Relaxed structures: MnIr5

The outermost plane of Ir on both faces of a (010) film of MnIr5 was replaced by Co, Rh or Pt. The film has 12 atoms in its cell. They relaxed, at the in-plane lattice that an earlier step gave it.

A (010) film of MnIr5, about 11 Å thick, spin-polarized, relaxed in PBEsol:
12
Lattice="3.7946 0 0 0 3.7966 0 0 0 22.4183" pbc="T T F"
Ir 0 0 6.591
Ir 1.897 1.898 6.592
Mn 0 1.898 8.31
Ir 1.897 0 8.374
Ir 0 0 10.245
Ir 1.897 1.898 10.231
Ir 1.897 0 12.187
Ir 0 1.898 12.173
Ir 1.897 1.898 14.045
Mn 0 0 14.109
Ir 1.897 0 15.827
Ir 0 1.898 15.827

A (010) film of MnIr5, about 11 Å thick, spin-polarized, relaxed in r2SCAN (doubtful):
12
Lattice="3.7946 0 0 0 3.7966 0 0 0 22.4183" pbc="T T F"
Ir 0 0 6.481
Ir 1.897 1.898 6.49
Ir 1.897 0 8.324
Mn 0 1.898 8.274
Ir 0 0 10.249
Ir 1.897 1.898 10.232
Ir 1.897 0 12.186
Ir 0 1.898 12.169
Mn 0 0 14.144
Ir 1.897 1.898 14.094
Ir 1.897 0 15.928
Ir 0 1.898 15.938

A (010) film of MnIr5, about 11 Å thick, with Co for the outermost Ir, spin-polarized, relaxed in PBEsol:
12
Lattice="3.7946 0 0 0 3.7966 0 0 0 22.2369" pbc="T T F"
Co 0 0 6.696
Co 1.897 1.898 6.698
Ir 1.897 0 8.251
Mn 0 1.898 8.311
Ir 0 0 10.139
Ir 1.897 1.898 10.142
Ir 1.897 0 12.095
Ir 0 1.898 12.098
Mn 0 0 13.926
Ir 1.897 1.898 13.986
Co 1.897 0 15.539
Co 0 1.898 15.541

A (010) film of MnIr5, about 11 Å thick, with Co for the outermost Ir, spin-polarized, relaxed in r2SCAN (doubtful):
12
Lattice="3.7946 0 0 0 3.7966 0 0 0 22.2369" pbc="T T F"
Co 0 0 6.469
Co 1.897 1.898 6.476
Ir 1.897 0 8.211
Mn 0 1.898 8.262
Ir 0 0 10.14
Ir 1.897 1.898 10.163
Ir 1.897 0 12.074
Ir 0 1.898 12.097
Mn 0 0 13.975
Ir 1.897 1.898 14.026
Co 1.897 0 15.761
Co 0 1.898 15.768

A (010) film of MnIr5, about 11 Å thick, with Rh for the outermost Ir, spin-polarized, relaxed in PBEsol:
12
Lattice="3.7946 0 0 0 3.7966 0 0 0 22.2369" pbc="T T F"
Rh 0 0 6.521
Rh 1.897 1.898 6.521
Ir 1.897 0 8.282
Mn 0 1.898 8.274
Ir 0 0 10.141
Ir 1.897 1.898 10.134
Ir 1.897 0 12.102
Ir 0 1.898 12.095
Mn 0 0 13.963
Ir 1.897 1.898 13.954
Rh 1.897 0 15.716
Rh 0 1.898 15.716

A (010) film of MnIr5, about 11 Å thick, with Rh for the outermost Ir, spin-polarized, relaxed in r2SCAN (doubtful):
12
Lattice="3.7946 0 0 0 3.7966 0 0 0 22.2369" pbc="T T F"
Rh 0 0 6.4
Rh 1.897 1.898 6.411
Ir 1.897 0 8.23
Mn 0 1.898 8.224
Ir 1.897 1.898 10.14
Ir 0 0 10.153
Ir 1.897 0 12.097
Ir 0 1.898 12.084
Mn 0 0 14.013
Ir 1.897 1.898 14.007
Rh 1.897 0 15.826
Rh 0 1.898 15.837

A (010) film of MnIr5, about 11 Å thick, with Pt for the outermost Ir, spin-polarized, relaxed in PBEsol:
12
Lattice="3.7946 0 0 0 3.7966 0 0 0 22.2369" pbc="T T F"
Pt 0 0 6.425
Pt 1.897 1.898 6.425
Ir 1.897 0 8.289
Mn 0 1.898 8.298
Ir 0 0 10.138
Ir 1.897 1.898 10.139
Ir 1.897 0 12.098
Ir 0 1.898 12.099
Mn 0 0 13.939
Ir 1.897 1.898 13.947
Pt 1.897 0 15.812
Pt 0 1.898 15.811

A (010) film of MnIr5, about 11 Å thick, with Pt for the outermost Ir, spin-polarized, relaxed in r2SCAN (doubtful):
12
Lattice="3.7946 0 0 0 3.7966 0 0 0 22.2369" pbc="T T F"
Pt 0 0 6.323
Pt 1.897 1.898 6.323
Ir 1.897 0 8.246
Mn 0 1.898 8.224
Ir 0 0 10.147
Ir 1.897 1.898 10.145
Ir 1.897 0 12.092
Ir 0 1.898 12.09
Mn 0 0 14.013
Ir 1.897 1.898 13.991
Pt 1.897 0 15.914
Pt 0 1.898 15.914
